Relaxed structures: Hf2SnO

Hydrostatic pressure was applied to Hf2SnO. The atoms and the lattice relaxed at each pressure.

Hf2SnO (Fdd2), relaxed in r2SCAN (our DFT code):
{"group": "Fdd2", "cell": {"a": 5.722, "b": 9.625, "c": 10.57}, "sites": [["Hf", "16b", 0.0067, 0.331, 0.7973], ["O", "8a", 0, 0, 0.1734], ["Sn", "8a", 0, 0, 0.8016]]}

Hf2SnO (Fdd2), relaxed in PBEsol (our DFT code):
{"group": "Fdd2", "cell": {"a": 5.663, "b": 9.548, "c": 10.544}, "sites": [["Hf", "16b", 0.0072, 0.1692, 0.9526], ["O", "8a", 0, 0, 0.0764], ["Sn", "8a", 0, 0, 0.4487]]}

Hf2SnO (Fdd2), relaxed in MS-PBEl (VASP):
{"group": "Fdd2", "cell": {"a": 5.699, "b": 9.575, "c": 10.562}, "sites": [["Hf", "16b", 0.0065, 0.1693, 0.9526], ["O", "8a", 0, 0, 0.0762], ["Sn", "8a", 0, 0, 0.4488]]}

Hf2SnO (Fdd2), relaxed in HSE06 (our DFT code):
{"group": "Fdd2", "cell": {"a": 5.724, "b": 9.626, "c": 10.573}, "sites": [["Hf", "16b", 0.0058, 0.1688, 0.9527], ["O", "8a", 0, 0, 0.0766], ["Sn", "8a", 0, 0, 0.4483]]}

Hf2SnO (Fdd2), at 2 GPa, relaxed in r2SCAN (our DFT code):
{"group": "Fdd2", "cell": {"a": 5.687, "b": 9.575, "c": 10.536}, "sites": [["Hf", "16b", 0.0075, 0.3308, 0.6995], ["O", "8a", 0, 0, 0.0755], ["Sn", "8a", 0, 0, 0.7038]]}

Hf2SnO (Fdd2), at 2 GPa, relaxed in PBEsol (our DFT code):
{"group": "Fdd2", "cell": {"a": 5.629, "b": 9.5, "c": 10.51}, "sites": [["Hf", "16b", 0.0079, 0.3305, 0.7974], ["O", "8a", 0, 0, 0.1736], ["Sn", "8a", 0, 0, 0.8013]]}

Hf2SnO (Fdd2), at 2 GPa, relaxed in MS-PBEl (VASP):
{"group": "Fdd2", "cell": {"a": 5.665, "b": 9.526, "c": 10.526}, "sites": [["Hf", "16b", 0.0074, 0.1695, 0.9526], ["O", "8a", 0, 0, 0.0763], ["Sn", "8a", 0, 0, 0.4487]]}

Hf2SnO (Fdd2), at 2 GPa, relaxed in HSE06 (our DFT code):
{"group": "Fdd2", "cell": {"a": 5.69, "b": 9.577, "c": 10.538}, "sites": [["Hf", "16b", 0.0067, 0.331, 0.6994], ["O", "8a", 0, 0, 0.0755], ["Sn", "8a", 0, 0, 0.7039]]}

Hf2SnO (Fdd2), at 4 GPa, relaxed in r2SCAN (our DFT code):
{"group": "Fdd2", "cell": {"a": 5.656, "b": 9.529, "c": 10.501}, "sites": [["Hf", "16b", 0.0082, 0.3306, 0.6995], ["O", "8a", 0, 0, 0.0754], ["Sn", "8a", 0, 0, 0.7038]]}

Hf2SnO (Fdd2), at 4 GPa, relaxed in PBEsol (our DFT code):
{"group": "Fdd2", "cell": {"a": 5.599, "b": 9.455, "c": 10.475}, "sites": [["Hf", "16b", 0.0086, 0.3304, 0.6995], ["O", "8a", 0, 0, 0.0757], ["Sn", "8a", 0, 0, 0.7034]]}

Hf2SnO (Fdd2), at 4 GPa, relaxed in MS-PBEl (VASP):
{"group": "Fdd2", "cell": {"a": 5.633, "b": 9.481, "c": 10.49}, "sites": [["Hf", "16b", 0.0081, 0.3303, 0.6995], ["O", "8a", 0, 0, 0.0757], ["Sn", "8a", 0, 0, 0.7034]]}

Hf2SnO (Fdd2), at 4 GPa, relaxed in HSE06 (our DFT code):
{"group": "Fdd2", "cell": {"a": 5.658, "b": 9.532, "c": 10.503}, "sites": [["Hf", "16b", 0.0074, 0.1691, 0.5505], ["O", "8a", 0, 0, 0.6746], ["Sn", "8a", 0, 0, 0.0461]]}

Hf2SnO (Fdd2), at 6 GPa, relaxed in r2SCAN (our DFT code):
{"group": "Fdd2", "cell": {"a": 5.627, "b": 9.485, "c": 10.469}, "sites": [["Hf", "16b", 0.0089, 0.3305, 0.6996], ["O", "8a", 0, 0, 0.0753], ["Sn", "8a", 0, 0, 0.7038]]}

Hf2SnO (Fdd2), at 6 GPa, relaxed in PBEsol (our DFT code):
{"group": "Fdd2", "cell": {"a": 5.569, "b": 9.413, "c": 10.444}, "sites": [["Hf", "16b", 0.0093, 0.1698, 0.5505], ["O", "8a", 0, 0, 0.6744], ["Sn", "8a", 0, 0, 0.0465]]}

Hf2SnO (Fdd2), at 6 GPa, relaxed in MS-PBEl (VASP):
{"group": "Fdd2", "cell": {"a": 5.603, "b": 9.439, "c": 10.457}, "sites": [["Hf", "16b", 0.0088, 0.3301, 0.6995], ["O", "8a", 0, 0, 0.0757], ["Sn", "8a", 0, 0, 0.7035]]}

Hf2SnO (Fdd2), at 6 GPa, relaxed in HSE06 (our DFT code):
{"group": "Fdd2", "cell": {"a": 5.629, "b": 9.49, "c": 10.471}, "sites": [["Hf", "16b", 0.0081, 0.1693, 0.5505], ["O", "8a", 0, 0, 0.6747], ["Sn", "8a", 0, 0, 0.0461]]}

Hf2SnO (Fdd2), at 8 GPa, relaxed in r2SCAN (our DFT code):
{"group": "Fdd2", "cell": {"a": 5.6, "b": 9.444, "c": 10.438}, "sites": [["Hf", "16b", 0.0095, 0.1697, 0.9526], ["O", "8a", 0, 0, 0.0769], ["Sn", "8a", 0, 0, 0.4483]]}

Hf2SnO (Fdd2), at 8 GPa, relaxed in PBEsol (our DFT code):
{"group": "Fdd2", "cell": {"a": 5.542, "b": 9.373, "c": 10.413}, "sites": [["Hf", "16b", 0.0098, 0.17, 0.5505], ["O", "8a", 0, 0, 0.6744], ["Sn", "8a", 0, 0, 0.0465]]}

Hf2SnO (Fdd2), at 8 GPa, relaxed in MS-PBEl (VASP):
{"group": "Fdd2", "cell": {"a": 5.574, "b": 9.4, "c": 10.426}, "sites": [["Hf", "16b", 0.0094, 0.17, 0.5505], ["O", "8a", 0, 0, 0.6744], ["Sn", "8a", 0, 0, 0.0465]]}

Hf2SnO (Fdd2), at 8 GPa, relaxed in HSE06 (our DFT code):
{"group": "Fdd2", "cell": {"a": 5.601, "b": 9.449, "c": 10.439}, "sites": [["Hf", "16b", 0.0087, 0.1694, 0.5505], ["O", "8a", 0, 0, 0.6747], ["Sn", "8a", 0, 0, 0.0461]]}
